Relaxed structures: FeCo3Pd

In FeCo3Pd, every Fe atom was replaced by Mn or Pt. Each began in the structure of FeCo3Pd, and the atoms and the lattice relaxed within its symmetry.

PtCo3Pd (Imm2), held on the lattice of FeCo3Pd, spin-polarized, relaxed in PBEsol:
{"group": "Imm2", "cell": {"a": 2.575, "b": 3.466, "c": 12.935}, "sites": [["Co", "2a", 0, 0, 0.1932], ["Co", "2a", 0, 0, 0.4], ["Co", "2a", 0, 0, 0.6059], ["Pd", "2a", 0, 0, 0.003], ["Pt", "2a", 0, 0, 0.7978]]}
